Relaxed structures: Cd4HgZnS6

Hydrostatic pressure was applied to Cd4HgZnS6. The atoms and the lattice relaxed at each pressure.

Cd4HgZnS6 (Cm), at 1 GPa, relaxed in PBE (VASP):
{"group": "Cm", "cell": {"a": 18.005, "b": 4.11, "c": 8.244, "beta": 103.35}, "sites": [["Cd", "2a", 0.0003, 0, 0.0075], ["Cd", "2a", 0.1671, 0.5, 0.8331], ["Cd", "2a", 0.3293, 0, 0.1702], ["Cd", "2a", 0.3315, 0, 0.6618], ["Hg", "2a", 0.0058, 0, 0.4924], ["S", "2a", 0.0829, 0, 0.7956], ["S", "2a", 0.0958, 0, 0.293], ["S", "2a", 0.2438, 0.5, 0.1358], ["S", "2a", 0.2445, 0.5, 0.6089], ["S", "2a", 0.4135, 0, 0.9603], ["S", "2a", 0.4178, 0, 0.4574], ["Zn", "2a", 0.1678, 0.5, 0.3339]]}

Cd4HgZnS6 (Cm), at 2 GPa, relaxed in PBE (VASP):
{"group": "Cm", "cell": {"a": 17.914, "b": 4.086, "c": 8.201, "beta": 103.37}, "sites": [["Cd", "2a", 0.1684, 0.5, 0.3382], ["Cd", "2a", 0.1708, 0.5, 0.8297], ["Cd", "2a", 0.3328, 0, 0.167], ["Cd", "2a", 0.4998, 0.5, 0.9923], ["Hg", "2a", 0.494, 0.5, 0.5079], ["S", "2a", 0.0821, 0.5, 0.5425], ["S", "2a", 0.0866, 0.5, 0.0396], ["S", "2a", 0.2555, 0, 0.3912], ["S", "2a", 0.2563, 0, 0.8642], ["S", "2a", 0.404, 0.5, 0.7071], ["S", "2a", 0.4172, 0.5, 0.2043], ["Zn", "2a", 0.3323, 0, 0.6662]]}

Cd4HgZnS6 (Cm), at 3 GPa, relaxed in PBE (VASP):
{"group": "Cm", "cell": {"a": 17.831, "b": 4.064, "c": 8.16, "beta": 103.38}, "sites": [["Cd", "2a", 0.1683, 0.5, 0.338], ["Cd", "2a", 0.1709, 0.5, 0.8299], ["Cd", "2a", 0.3327, 0, 0.1671], ["Cd", "2a", 0.4998, 0.5, 0.9919], ["Hg", "2a", 0.494, 0.5, 0.5083], ["S", "2a", 0.0821, 0.5, 0.5425], ["S", "2a", 0.0867, 0.5, 0.0394], ["S", "2a", 0.2555, 0, 0.3912], ["S", "2a", 0.2565, 0, 0.8642], ["S", "2a", 0.4038, 0.5, 0.7071], ["S", "2a", 0.4174, 0.5, 0.2043], ["Zn", "2a", 0.3323, 0, 0.6661]]}

Cd4HgZnS6 (Cm), at 4 GPa, relaxed in PBE (VASP):
{"group": "Cm", "cell": {"a": 17.753, "b": 4.043, "c": 8.123, "beta": 103.41}, "sites": [["Cd", "2a", 0.0001, 0, 0.0081], ["Cd", "2a", 0.1674, 0.5, 0.8328], ["Cd", "2a", 0.329, 0, 0.1705], ["Cd", "2a", 0.3317, 0, 0.6622], ["Hg", "2a", 0.0063, 0, 0.4912], ["S", "2a", 0.0825, 0, 0.7957], ["S", "2a", 0.0963, 0, 0.2926], ["S", "2a", 0.2434, 0.5, 0.1358], ["S", "2a", 0.2444, 0.5, 0.6086], ["S", "2a", 0.4132, 0, 0.9609], ["S", "2a", 0.418, 0, 0.4578], ["Zn", "2a", 0.1676, 0.5, 0.3339]]}
